Relaxed structures: In4Sb3PS4

In In4Sb3PS4, every In atom was replaced by Ga or Tl. Each began in the structure of In4Sb3PS4, and the atoms and the lattice relaxed within its symmetry.

In4Sb3PS4 (Cm), relaxed in PBEsol (VASP):
{"group": "Cm", "cell": {"a": 8.944, "b": 8.077, "c": 9.101, "beta": 113.4}, "sites": [["In", "2a", 0.1085, 0.5, 0.1724], ["In", "2a", 0.1137, 0, 0.1542], ["In", "4b", 0.2318, 0.2571, 0.8391], ["P", "2a", 0.1803, 0.5, 0.4726], ["S", "2a", 0.4188, 0, 0.8831], ["S", "2a", 0.431, 0.5, 0.8659], ["S", "4b", 0.2773, 0.2579, 0.1305], ["Sb", "2a", 0.2155, 0, 0.4867], ["Sb", "4b", 0.007, 0.2606, 0.5129]]}
